Relaxed structures: CoAl

Shear strain was applied to CoAl between [110] and [001]. The strain is the decrease of the right angle between them, in hundredths of a radian. Only the atoms relaxed in the strained cells.

CoAl (Pm-3m), relaxed in TM (VASP):
{"group": "Pm-3m", "cell": {"a": 2.819}, "sites": [["Al", "1b", 0.5, 0.5, 0.5], ["Co", "1a", 0, 0, 0]]}

CoAl (Pm-3m), +1.2% shear strain between [110] and [001], relaxed in r2SCAN (our DFT code):
{"group": "C2/m", "cell": {"a": 3.993, "b": 3.993, "c": 2.823, "beta": 90.69}, "sites": [["Al", "2d", 0, 0.5, 0.5], ["Co", "2a", 0, 0, 0]]}

CoAl (Pm-3m), +1.2% shear strain between [110] and [001], relaxed in PBEsol (our DFT code):
{"group": "C2/m", "cell": {"a": 3.992, "b": 3.992, "c": 2.823, "beta": 90.69}, "sites": [["Al", "2d", 0, 0.5, 0.5], ["Co", "2a", 0, 0, 0]]}

CoAl (Pm-3m), +1.2% shear strain between [110] and [001], relaxed in vdW-DF-cx (VASP):
{"group": "C2/m", "cell": {"a": 4.001, "b": 4.001, "c": 2.829, "beta": 90.69}, "sites": [["Al", "2d", 0, 0.5, 0.5], ["Co", "2a", 0, 0, 0]]}

CoAl (Pm-3m), +1.2% shear strain between [110] and [001], relaxed in TM (VASP):
{"group": "C2/m", "cell": {"a": 3.987, "b": 3.987, "c": 2.819, "beta": 90.69}, "sites": [["Al", "2d", 0, 0.5, 0.5], ["Co", "2a", 0, 0, 0]]}

CoAl (Pm-3m), +1.2% shear strain between [110] and [001], relaxed in rSCAN (GPAW):
{"group": "C2/m", "cell": {"a": 3.998, "b": 3.998, "c": 2.827, "beta": 90.69}, "sites": [["Al", "2d", 0, 0.5, 0.5], ["Co", "2a", 0, 0, 0]]}

CoAl (Pm-3m), +1.2% shear strain between [110] and [001], relaxed in HSE06 (our DFT code):
{"group": "C2/m", "cell": {"a": 3.973, "b": 3.973, "c": 2.81, "beta": 90.69}, "sites": [["Al", "2d", 0, 0.5, 0.5], ["Co", "2a", 0, 0, 0]]}

CoAl (Pm-3m), +1.2% shear strain between [110] and [001], relaxed in HISS (our DFT code):
{"group": "C2/m", "cell": {"a": 3.948, "b": 3.948, "c": 2.792, "beta": 90.69}, "sites": [["Al", "2d", 0, 0.5, 0.5], ["Co", "2a", 0, 0, 0]]}

CoAl (Pm-3m), +1.2% shear strain between [110] and [001], relaxed in LDA (CP2K):
{"group": "C2/m", "cell": {"a": 3.943, "b": 3.943, "c": 2.788, "beta": 90.69}, "sites": [["Al", "2d", 0, 0.5, 0.5], ["Co", "2a", 0, 0, 0]]}

CoAl (Pm-3m), +2.4% shear strain between [110] and [001], relaxed in r2SCAN (our DFT code):
{"group": "C2/m", "cell": {"a": 3.993, "b": 3.993, "c": 2.823, "beta": 91.38}, "sites": [["Al", "2d", 0, 0.5, 0.5], ["Co", "2a", 0, 0, 0]]}

CoAl (Pm-3m), +2.4% shear strain between [110] and [001], relaxed in PBEsol (our DFT code):
{"group": "C2/m", "cell": {"a": 3.992, "b": 3.992, "c": 2.823, "beta": 91.38}, "sites": [["Al", "2d", 0, 0.5, 0.5], ["Co", "2a", 0, 0, 0]]}

CoAl (Pm-3m), +2.4% shear strain between [110] and [001], relaxed in vdW-DF-cx (VASP):
{"group": "C2/m", "cell": {"a": 4.001, "b": 4.001, "c": 2.829, "beta": 91.38}, "sites": [["Al", "2d", 0, 0.5, 0.5], ["Co", "2a", 0, 0, 0]]}

CoAl (Pm-3m), +2.4% shear strain between [110] and [001], relaxed in TM (VASP):
{"group": "C2/m", "cell": {"a": 3.987, "b": 3.987, "c": 2.819, "beta": 91.38}, "sites": [["Al", "2d", 0, 0.5, 0.5], ["Co", "2a", 0, 0, 0]]}

CoAl (Pm-3m), +2.4% shear strain between [110] and [001], relaxed in rSCAN (GPAW):
{"group": "C2/m", "cell": {"a": 3.998, "b": 3.998, "c": 2.827, "beta": 91.38}, "sites": [["Al", "2d", 0, 0.5, 0.5], ["Co", "2a", 0, 0, 0]]}

CoAl (Pm-3m), +2.4% shear strain between [110] and [001], relaxed in HSE06 (our DFT code):
{"group": "C2/m", "cell": {"a": 3.973, "b": 3.973, "c": 2.81, "beta": 91.38}, "sites": [["Al", "2d", 0, 0.5, 0.5], ["Co", "2a", 0, 0, 0]]}

CoAl (Pm-3m), +2.4% shear strain between [110] and [001], relaxed in HISS (our DFT code):
{"group": "C2/m", "cell": {"a": 3.948, "b": 3.948, "c": 2.792, "beta": 91.38}, "sites": [["Al", "2d", 0, 0.5, 0.5], ["Co", "2a", 0, 0, 0]]}

CoAl (Pm-3m), +2.4% shear strain between [110] and [001], relaxed in LDA (CP2K):
{"group": "C2/m", "cell": {"a": 3.943, "b": 3.943, "c": 2.788, "beta": 91.38}, "sites": [["Al", "2d", 0, 0.5, 0.5], ["Co", "2a", 0, 0, 0]]}

CoAl (Pm-3m), +3.6% shear strain between [110] and [001], relaxed in r2SCAN (our DFT code):
{"group": "C2/m", "cell": {"a": 3.993, "b": 3.993, "c": 2.824, "beta": 92.06}, "sites": [["Al", "2d", 0, 0.5, 0.5], ["Co", "2a", 0, 0, 0]]}

CoAl (Pm-3m), +3.6% shear strain between [110] and [001], relaxed in PBEsol (our DFT code):
{"group": "C2/m", "cell": {"a": 3.992, "b": 3.992, "c": 2.823, "beta": 92.06}, "sites": [["Al", "2d", 0, 0.5, 0.5], ["Co", "2a", 0, 0, 0]]}

CoAl (Pm-3m), +3.6% shear strain between [110] and [001], relaxed in vdW-DF-cx (VASP):
{"group": "C2/m", "cell": {"a": 4.002, "b": 4.001, "c": 2.83, "beta": 92.06}, "sites": [["Al", "2d", 0, 0.5, 0.5], ["Co", "2a", 0, 0, 0]]}

CoAl (Pm-3m), +3.6% shear strain between [110] and [001], relaxed in TM (VASP):
{"group": "C2/m", "cell": {"a": 3.987, "b": 3.987, "c": 2.819, "beta": 92.06}, "sites": [["Al", "2d", 0, 0.5, 0.5], ["Co", "2a", 0, 0, 0]]}

CoAl (Pm-3m), +3.6% shear strain between [110] and [001], relaxed in rSCAN (GPAW):
{"group": "C2/m", "cell": {"a": 3.999, "b": 3.998, "c": 2.827, "beta": 92.06}, "sites": [["Al", "2d", 0, 0.5, 0.5], ["Co", "2a", 0, 0, 0]]}

CoAl (Pm-3m), +3.6% shear strain between [110] and [001], relaxed in HSE06 (our DFT code):
{"group": "C2/m", "cell": {"a": 3.974, "b": 3.973, "c": 2.81, "beta": 92.06}, "sites": [["Al", "2d", 0, 0.5, 0.5], ["Co", "2a", 0, 0, 0]]}

CoAl (Pm-3m), +3.6% shear strain between [110] and [001], relaxed in HISS (our DFT code):
{"group": "C2/m", "cell": {"a": 3.949, "b": 3.948, "c": 2.792, "beta": 92.06}, "sites": [["Al", "2d", 0, 0.5, 0.5], ["Co", "2a", 0, 0, 0]]}

CoAl (Pm-3m), +3.6% shear strain between [110] and [001], relaxed in LDA (CP2K):
{"group": "C2/m", "cell": {"a": 3.943, "b": 3.943, "c": 2.788, "beta": 92.06}, "sites": [["Al", "2d", 0, 0.5, 0.5], ["Co", "2a", 0, 0, 0]]}
